Computed properties of GeTiO2Te (I4mm)

GeTiO2Te was built from PbSnO2Se (I4mm; itself made from Bi2O2Se by substitution) by replacing Se by Te, then replacing Sn by Ti, then replacing Pb by Ge.

We optimised the atoms and lattice with plane-wave PBEsol, keeping the symmetry. We then ran r2SCAN on the result. For comparison we relaxed it with the machine-learned potential MACE-MPA-0.

Computing times, on virtual CPUs of a shared Intel Xeon (Granite Rapids) server
Method | k-points | One run
PBEsol | 11×11×11 | 46 s on 1 CPU
r2SCAN | 11×11×11 | 1.8 min on 1 CPU
MACE-MPA-0 | n/a | under 1 s on 1 CPU
One run is the wall time to compute the 5-atom cell from scratch, at fixed geometry with those k-points, plus any analysis of its bands, orbitals and charges, which differs between methods.

Spin-orbit coupling is left out of the properties listed below, though the crystal holds Te.

The crystal is tetragonal (I4mm). Its primitive cell in fractional coordinates:
a, b, c = 3.526, 3.526, 6.638 Å; α, β, γ = 105.4°, 74.6°, 90°
O 0.2421 0.2579 0.5157
O 0.7421 0.7579 0.5157
Te 0.0234 0.9766 0.9532
Ti 0.6617 0.3383 0.6766
Ge 0.3306 0.6694 0.3387

Ti has 4 O at 2.02 and 4 Te at 3.02 Å; Ge has 4 O at 2.07 Å.

Property | Method and value
Band gap (eV) | PBEsol gives 0.05, r2SCAN gives 0.21
Formation energy (eV/atom) | PBEsol gives −1.581, MACE-MPA-0 gives −1.614
Volume per atom (Å³) | PBEsol gives 15.29, MACE-MPA-0 gives 17.13
Bulk modulus (GPa) | MACE-MPA-0 gives 52

At 0 K, MACE-MPA-0 finds it unstable, with imaginary vibration in a supercell of 20 atoms (down to 77i cm⁻¹).